Zr2SSeTe2 (R3m)

Zr2SSeTe2 was built from Mo2SSeTe2 (R3m; itself made from MoSe2 by substitution) by replacing Mo by Zr.

Method
The geometry is from rVV10 (our DFT code, 420 eV cutoff) under symmetry constraints. Single-point runs followed with the hybrid HSE06 (our DFT code), r2SCAN+rVV10 (VASP) and the hybrid HISS (our DFT code).

Computing times, on virtual CPUs of a shared AMD EPYC server
Method | k-points | One run
rVV10 (our DFT code) | 12×12×12 | 2.2 min on 1 CPU
r2SCAN+rVV10 (VASP) | 12×12×12 | not given
HISS (our DFT code) | 7×7×7 | 36 s on 8 CPUs
HSE06 (our DFT code) | 11×11×11 | 52 s on 16 CPUs
One run is the wall time to compute the 6-atom cell from scratch, at fixed geometry with those k-points, plus any analysis of its bands, orbitals and charges, which differs between methods.

Spin-orbit coupling is left out of the properties listed below, though the crystal holds Te. The formation energy's elemental references include the S8 molecule. HISS is a doubly range-separated hybrid on PBE, with exact exchange only at middle range. The geometry comes from the rVV10 functional, which tends to make lattice constants too large, by up to about 3%.

Structure
{"space_group": "R3m (No. 160, hexagonal axes)", "abc_angstrom": [3.81, 3.81, 39.979], "angles": [90, 90, 120], "sites": [["S", "3a", 0, 0, 0.7071], ["Se", "3a", 0, 0, 0.2092], ["Zr", "3a", 0, 0, 0.3395], ["Zr", "3a", 0, 0, 0.8361], ["Te", "3a", 0, 0, 0.1196], ["Te", "3a", 0, 0, 0.6222]]}

Properties
Band gap (eV): rVV10 gives 0.29, HSE06 gives 0.85, r2SCAN+rVV10 gives 0.50, HISS gives 1.02
Formation energy (eV/atom): rVV10 gives −1.049
Volume per atom (Å³): rVV10 gives 27.92
Harmonic-mean electron mass (m_e): HSE06 gives 0.866, r2SCAN+rVV10 gives 1.016
Harmonic-mean hole mass (m_e): HSE06 gives 0.58, r2SCAN+rVV10 gives 0.52